Relaxed structures: InCdTiCl6

In InCdTiCl6, every Cd atom was replaced by Mg or Cu. Each began in the structure of InCdTiCl6, and the atoms and the lattice relaxed within its symmetry.

InCdTiCl6 (P312), spin-polarized, relaxed in PBEsol (GPAW) (doubtful):
{"group": "P312", "cell": {"a": 6.597, "c": 6.51}, "sites": [["Cd", "1c", "1/3", "2/3", 0], ["Cl", "6l", 0.0284, 0.3091, 0.7838], ["In", "1f", "2/3", "1/3", 0.5], ["Ti", "1a", 0, 0, 0]]}

InCuTiCl6 (P312), unstable to distortion according to a learned potential, relaxed in r2SCAN (VASP):
{"group": "P312", "cell": {"a": 6.352, "c": 6.772}, "sites": [["Cl", "6l", 0.0297, 0.3185, 0.7985], ["Cu", "1c", "1/3", "2/3", 0], ["In", "1f", "2/3", "1/3", 0.5], ["Ti", "1a", 0, 0, 0]]}

InMgTiCl6 (P312), held on the lattice of InCdTiCl6, spin-polarized, relaxed in PBEsol (GPAW) (doubtful):
{"group": "P312", "cell": {"a": 6.597, "c": 6.508}, "sites": [["Cl", "6l", 0.0433, 0.322, 0.7877], ["In", "1f", "2/3", "1/3", 0.5], ["Mg", "1c", "1/3", "2/3", 0], ["Ti", "1a", 0, 0, 0]]}
